Relaxed structures: Ba2PdGe

In Ba2PdGe, every Ba atom was replaced by Ca, Sr or La. Each began in the structure of Ba2PdGe, and the atoms and the lattice relaxed within its symmetry.

Ba2PdGe (Amm2), relaxed in PBEsol:
{"group": "Amm2", "cell": {"a": 4.603, "b": 4.963, "c": 10.834}, "sites": [["Ba", "2a", 0, 0, 0.0003], ["Ba", "2b", 0.5, 0, 0.7062], ["Ge", "2b", 0.5, 0, 0.398], ["Pd", "2a", 0, 0, 0.3064]]}

Ba2PdGe (Amm2), relaxed in r2SCAN+SOC:
{"group": "Amm2", "cell": {"a": 4.69, "b": 5.046, "c": 10.971}, "sites": [["Ba", "2a", 0, 0, 0.9998], ["Ba", "2b", 0.5, 0, 0.7065], ["Ge", "2b", 0.5, 0, 0.3965], ["Pd", "2a", 0, 0, 0.308]]}

Ca2PdGe (Amm2), relaxed in PBEsol:
{"group": "Amm2", "cell": {"a": 4.36, "b": 4.427, "c": 10.1}, "sites": [["Ca", "2a", 0, 0, 0.9972], ["Ca", "2b", 0.5, 0, 0.7098], ["Ge", "2b", 0.5, 0, 0.4088], ["Pd", "2a", 0, 0, 0.295]]}

Ca2PdGe (Amm2), relaxed in r2SCAN+SOC:
{"group": "Amm2", "cell": {"a": 4.432, "b": 4.511, "c": 10.053}, "sites": [["Ca", "2a", 0, 0, 0.9972], ["Ca", "2b", 0.5, 0, 0.7098], ["Ge", "2b", 0.5, 0, 0.4064], ["Pd", "2a", 0, 0, 0.2974]]}

Sr2PdGe (Amm2), relaxed in PBEsol:
{"group": "Amm2", "cell": {"a": 4.491, "b": 4.726, "c": 10.566}, "sites": [["Ge", "2b", 0.5, 0, 0.4028], ["Pd", "2a", 0, 0, 0.3016], ["Sr", "2a", 0, 0, 0.9977], ["Sr", "2b", 0.5, 0, 0.7088]]}

Sr2PdGe (Amm2), relaxed in r2SCAN+SOC:
{"group": "Amm2", "cell": {"a": 4.574, "b": 4.798, "c": 10.57}, "sites": [["Ge", "2b", 0.5, 0, 0.4009], ["Pd", "2a", 0, 0, 0.3037], ["Sr", "2a", 0, 0, 0.9975], ["Sr", "2b", 0.5, 0, 0.7087]]}

La2PdGe (Amm2), relaxed in PBEsol:
{"group": "Amm2", "cell": {"a": 4.356, "b": 4.207, "c": 11.107}, "sites": [["Ge", "2b", 0.5, 0, 0.5731], ["La", "2a", 0, 0, 0.0083], ["La", "2b", 0.5, 0, 0.2863], ["Pd", "2a", 0, 0, 0.7215]]}

La2PdGe (Amm2), relaxed in r2SCAN+SOC:
{"group": "Amm2", "cell": {"a": 4.436, "b": 4.214, "c": 11.461}, "sites": [["Ge", "2b", 0.5, 0, 0.5706], ["La", "2a", 0, 0, 0.0111], ["La", "2b", 0.5, 0, 0.2825], ["Pd", "2a", 0, 0, 0.7251]]}

Sr2PdGe (Amm2), held on the lattice of Ba2PdGe, relaxed in r2SCAN:
{"group": "Amm2", "cell": {"a": 4.69, "b": 5.047, "c": 10.975}, "sites": [["Ge", "2b", 0.5, 0, 0.3962], ["Pd", "2a", 0, 0, 0.3098], ["Sr", "2a", 0, 0, 0.9944], ["Sr", "2b", 0.5, 0, 0.7104]]}

Sr2PdGe (Amm2), held on the lattice of Ba2PdGe, relaxed in PBEsol:
{"group": "Amm2", "cell": {"a": 4.603, "b": 4.963, "c": 10.834}, "sites": [["Ge", "2b", 0.5, 0, 0.3978], ["Pd", "2a", 0, 0, 0.3072], ["Sr", "2a", 0, 0, 0.9958], ["Sr", "2b", 0.5, 0, 0.7099]]}

Sr2PdGe (Amm2), held on the lattice of Ba2PdGe, relaxed in r2SCAN+SOC:
{"group": "Amm2", "cell": {"a": 4.689, "b": 5.047, "c": 10.972}, "sites": [["Ge", "2b", 0.5, 0, 0.3963], ["Pd", "2a", 0, 0, 0.3096], ["Sr", "2a", 0, 0, 0.9944], ["Sr", "2b", 0.5, 0, 0.7104]]}
